Relaxed structures: HfZrSi2O8

One point defect at a time was put into HfZrSi2O8: Si vacancy (site 1 of 2); Zr-on-Si antisite (site 1 of 2); Zr-on-Si antisite (site 2 of 2). The perfect cell has 36 atoms. Its lattice was held, and the atoms relaxed.

A neutral Zr-on-Si antisite (site 1 of 2) in HfZrSi2O8 (I-4m2), 36-atom cell, relaxed in PBEsol (VASP):
36
Lattice="0 6.5895 0 6.5895 0 0 -3.2948 3.2948 -8.9599" pbc="T T T"
O 1.418 3.298 -8.863
Si -0.015 6.593 -8.944
O -1.16 3.298 -8.679
O -1.24 6.593 -7.875
O 1.206 6.593 -7.851
Hf 3.314 6.593 -7.452
Zr 0.232 3.298 -7.378
O 3.267 4.52 -7.059
O 3.267 8.665 -7.059
O -0.323 4.617 -6.14
O -0.323 8.569 -6.14
Si 3.242 3.298 -5.975
Zr 0.001 6.593 -5.859
O 2.083 6.593 -5.576
O 4.487 6.593 -5.54
O 1.894 3.298 -5.053
O 4.379 3.298 -4.804
Si 3.277 6.593 -4.472
Hf -0.124 3.298 -4.387
O 0.108 5.352 -4.003
O 0.108 7.834 -4.003
O 3.259 5.369 -3.393
O 3.259 7.816 -3.393
Si 0.084 6.593 -2.985
Zr 3.24 3.298 -2.95
O 1.186 3.298 -2.581
O 5.341 3.298 -2.541
O 5.392 6.593 -2.042
O 1.286 6.593 -1.912
Si -0.012 3.298 -1.473
Hf 3.364 6.593 -1.543
O 3.295 2.078 -1.073
O 3.295 4.518 -1.073
O 0.015 2.09 -0.398
O 0.015 4.506 -0.398
Zr 0.115 6.593 -0.093

A neutral Zr-on-Si antisite (site 2 of 2) in HfZrSi2O8 (I-4m2), 36-atom cell, relaxed in PBEsol (VASP):
36
Lattice="0 6.5895 0 6.5895 0 0 -3.2948 3.2948 -8.9599" pbc="T T T"
O -1.208 3.325 -8.536
O 1.197 3.325 -8.536
O -1.227 6.657 -7.904
O 1.217 6.657 -7.904
Hf 3.29 6.76 -7.561
Si -0.005 3.303 -7.431
O 3.29 4.77 -7.339
O 3.29 8.77 -7.17
O -0.005 8.672 -6.368
O -0.005 4.508 -6.332
Zr -0.005 6.633 -5.961
Zr 3.29 3.588 -5.837
O 2.076 6.63 -5.609
O 4.504 6.63 -5.609
O 1.948 2.884 -4.687
O 4.632 2.884 -4.687
Si 3.29 6.528 -4.523
Hf -0.005 3.279 -4.369
O -0.005 5.361 -4.069
O -0.005 7.786 -4.015
O 3.29 5.062 -3.818
O 3.29 7.581 -3.277
Si -0.005 6.559 -2.964
Zr 3.29 3.135 -2.924
O 1.226 3.41 -2.538
O 5.353 3.41 -2.538
O 1.239 6.541 -1.9
O 5.34 6.541 -1.9
Si -0.005 3.394 -1.502
Hf 3.29 6.587 -1.393
O 3.29 4.531 -1.133
O 3.29 2.069 -1.035
O -0.005 2.121 -0.549
O -0.005 4.587 -0.416
Zr -0.005 0.093 -0.026
Si 3.29 3.345 -0.003
